Relaxed structures: YbCu2

In YbCu2, a fraction x of the Yb atoms was replaced by Gd. Every composition used one cell of 12 atoms with 4 of these sites, and the atoms and the lattice relaxed.

YbCu2 (I41/amd), relaxed in PBEsol (VASP):
{"group": "I4_1/amd", "origin": 2, "cell": {"a": 5.179, "c": 6.929}, "sites": [["Cu", "8d", 0, 0, 0.5], ["Yb", "4a", 0, 0.25, 0.875]]}

YbCu2 (I41/amd), relaxed in r2SCAN (VASP):
{"group": "I4_1/amd", "origin": 2, "cell": {"a": 5.259, "c": 6.892}, "sites": [["Cu", "8d", 0, 0, 0.5], ["Yb", "4a", 0, 0.25, 0.875]]}

Yb3GdCu8 (P-4m2), spin-polarized, relaxed in r2SCAN (VASP):
{"group": "P-4m2", "cell": {"a": 5.2, "c": 7.173}, "sites": [["Cu", "4j", 0, 0.2493, 0.3754], ["Cu", "4k", 0.2511, 0.5, 0.124], ["Gd", "1a", 0, 0, 0], ["Yb", "1c", 0.5, 0.5, 0.5], ["Yb", "2g", 0, 0.5, 0.7467]]}

YbGdCu4 (I-4m2), spin-polarized, relaxed in PBEsol (VASP):
{"group": "I-4m2", "cell": {"a": 5.144, "c": 7.242}, "sites": [["Cu", "8i", 0, 0.2518, 0.1259], ["Gd", "2d", 0, 0.5, 0.75], ["Yb", "2b", 0, 0, 0.5]]}

YbGdCu4 (I-4m2), spin-polarized, relaxed in r2SCAN (VASP):
{"group": "I-4m2", "cell": {"a": 5.196, "c": 7.299}, "sites": [["Cu", "8i", 0, 0.2522, 0.126], ["Gd", "2d", 0, 0.5, 0.75], ["Yb", "2b", 0, 0, 0.5]]}

GdCu2 (Fd-3m), spin-polarized, relaxed in PBEsol (VASP):
{"group": "Fd-3m", "origin": 2, "cell": {"a": 7.346}, "sites": [["Cu", "16d", 0, 0, 0.5], ["Gd", "8a", 0.125, 0.125, 0.125]]}

GdCu2 (started in Fd-3m), spin-polarized, relaxed in r2SCAN (VASP):
{"group": "I4_1/amd", "origin": 2, "cell": {"a": 5.245, "c": 7.415}, "sites": [["Cu", "8d", 0, 0, 0.5], ["Gd", "4a", 0, 0.25, 0.875]]}
